Relaxed structures: UNCl

In UNCl, one U atom in 8 was replaced by La or Ta. All runs used one cell of 24 atoms, in which the atoms and the lattice relaxed.

La substituting for U in UNCl (P4/nmm), 1 in 8, spin-polarized, relaxed in PBEsol:
{"group": "I4mm", "cell": {"a": 7.666, "c": 14.077}, "sites": [["Cl", "2a", 0, 0, 0.3154], ["Cl", "2a", 0, 0, 0.8212], ["Cl", "4b", 0, 0.5, 0.3127], ["Cl", "8c", 0.2427, 0.2427, 0.6859], ["La", "2a", 0, 0, 0.099], ["N", "8d", 0, 0.2484, 0.4988], ["N", "8d", 0, 0.2591, 0.9971], ["U", "2a", 0, 0, 0.5795], ["U", "4b", 0, 0.5, 0.079], ["U", "8c", 0.2484, 0.2484, 0.9186]]}

Ta substituting for U in UNCl (P4/nmm), 1 in 8, spin-polarized, relaxed in PBEsol:
{"group": "I4mm", "cell": {"a": 7.613, "c": 13.865}, "sites": [["Cl", "2a", 0, 0, 0.3196], ["Cl", "2a", 0, 0, 0.8109], ["Cl", "4b", 0, 0.5, 0.3141], ["Cl", "8c", 0.2467, 0.2467, 0.1866], ["N", "8d", 0, 0.2492, 0.999], ["N", "8d", 0, 0.2501, 0.5036], ["Ta", "2a", 0, 0, 0.0513], ["U", "2a", 0, 0, 0.5894], ["U", "4b", 0, 0.5, 0.0863], ["U", "8c", 0.2462, 0.2462, 0.4179]]}
